Relaxed structures: Pb3GeSe4

In Pb3GeSe4, a fraction x of the Ge atoms was replaced by Sn. Every composition used one cell of 16 atoms with 2 of these sites, and the atoms and the lattice relaxed.

Pb3GeSe4 (C2/m), relaxed in LDA (CP2K):
{"group": "C2/m", "cell": {"a": 13.853, "b": 8.047, "c": 9.008, "beta": 120.26}, "sites": [["Ge", "4i", 0.1391, 0.5, 0.1616], ["Pb", "4i", 0.138, 0, 0.1593], ["Pb", "8j", 0.1141, 0.256, 0.8483], ["Se", "4i", 0.1334, 0.5, 0.6528], ["Se", "4i", 0.1487, 0, 0.6682], ["Se", "8j", 0.1171, 0.2685, 0.3342]]}

SnPb6GeSe8 (Cm), relaxed in rVV10 (our DFT code):
{"group": "Cm", "cell": {"a": 14.485, "b": 8.383, "c": 9.58, "beta": 120.06}, "sites": [["Ge", "2a", 0.3918, 0, 0.6687], ["Pb", "2a", 0.1103, 0.5, 0.3333], ["Pb", "2a", 0.3895, 0.5, 0.6629], ["Pb", "4b", 0.1377, 0.2476, 0.6608], ["Pb", "4b", 0.3619, 0.2471, 0.338], ["Se", "2a", 0.1002, 0.5, 0.8347], ["Se", "2a", 0.1158, 0, 0.8442], ["Se", "2a", 0.3836, 0, 0.1529], ["Se", "2a", 0.3885, 0.5, 0.1554], ["Se", "4b", 0.1335, 0.2416, 0.1573], ["Se", "4b", 0.3669, 0.2308, 0.8308], ["Sn", "2a", 0.11, 0, 0.334]]}

SnPb6GeSe8 (Cm), relaxed in LDA (CP2K):
{"group": "Cm", "cell": {"a": 14.002, "b": 8.102, "c": 9.055, "beta": 120.87}, "sites": [["Ge", "2a", 0.3872, 0, 0.66], ["Pb", "2a", 0.1122, 0.5, 0.3385], ["Pb", "2a", 0.3873, 0.5, 0.6573], ["Pb", "4b", 0.1354, 0.247, 0.6552], ["Pb", "4b", 0.3643, 0.2464, 0.3442], ["Se", "2a", 0.0993, 0.5, 0.8326], ["Se", "2a", 0.1157, 0, 0.8451], ["Se", "2a", 0.3835, 0, 0.1519], ["Se", "2a", 0.3896, 0.5, 0.1581], ["Se", "4b", 0.1342, 0.243, 0.1567], ["Se", "4b", 0.366, 0.2318, 0.8306], ["Sn", "2a", 0.115, 0, 0.3429]]}

SnPb3Se4 (C2/m), relaxed in r2SCAN+rVV10 (our DFT code):
{"group": "C2/m", "cell": {"a": 14.241, "b": 8.232, "c": 9.712, "beta": 119.25}, "sites": [["Pb", "4i", 0.1379, 0, 0.1604], ["Pb", "8j", 0.114, 0.2506, 0.8409], ["Se", "4i", 0.1378, 0.5, 0.6664], ["Se", "4i", 0.1441, 0, 0.6646], ["Se", "8j", 0.1121, 0.2603, 0.3273], ["Sn", "4i", 0.1381, 0.5, 0.1585]]}

SnPb3Se4 (C2/m), relaxed in rVV10 (our DFT code):
{"group": "C2/m", "cell": {"a": 14.614, "b": 8.445, "c": 9.609, "beta": 120.43}, "sites": [["Pb", "4i", 0.1392, 0, 0.6652], ["Pb", "8j", 0.1121, 0.2509, 0.3358], ["Se", "4i", 0.1345, 0.5, 0.1551], ["Se", "4i", 0.1397, 0, 0.1551], ["Se", "8j", 0.1156, 0.2583, 0.8394], ["Sn", "4i", 0.1397, 0.5, 0.6651]]}

SnPb3Se4 (C2/m), relaxed in LDA (CP2K):
{"group": "C2/m", "cell": {"a": 14.127, "b": 8.163, "c": 9.078, "beta": 121.22}, "sites": [["Pb", "4i", 0.1375, 0, 0.6596], ["Pb", "8j", 0.1141, 0.2516, 0.341], ["Se", "4i", 0.1343, 0.5, 0.1537], ["Se", "4i", 0.1397, 0, 0.1554], ["Se", "8j", 0.1153, 0.2568, 0.8401], ["Sn", "4i", 0.1359, 0.5, 0.6574]]}
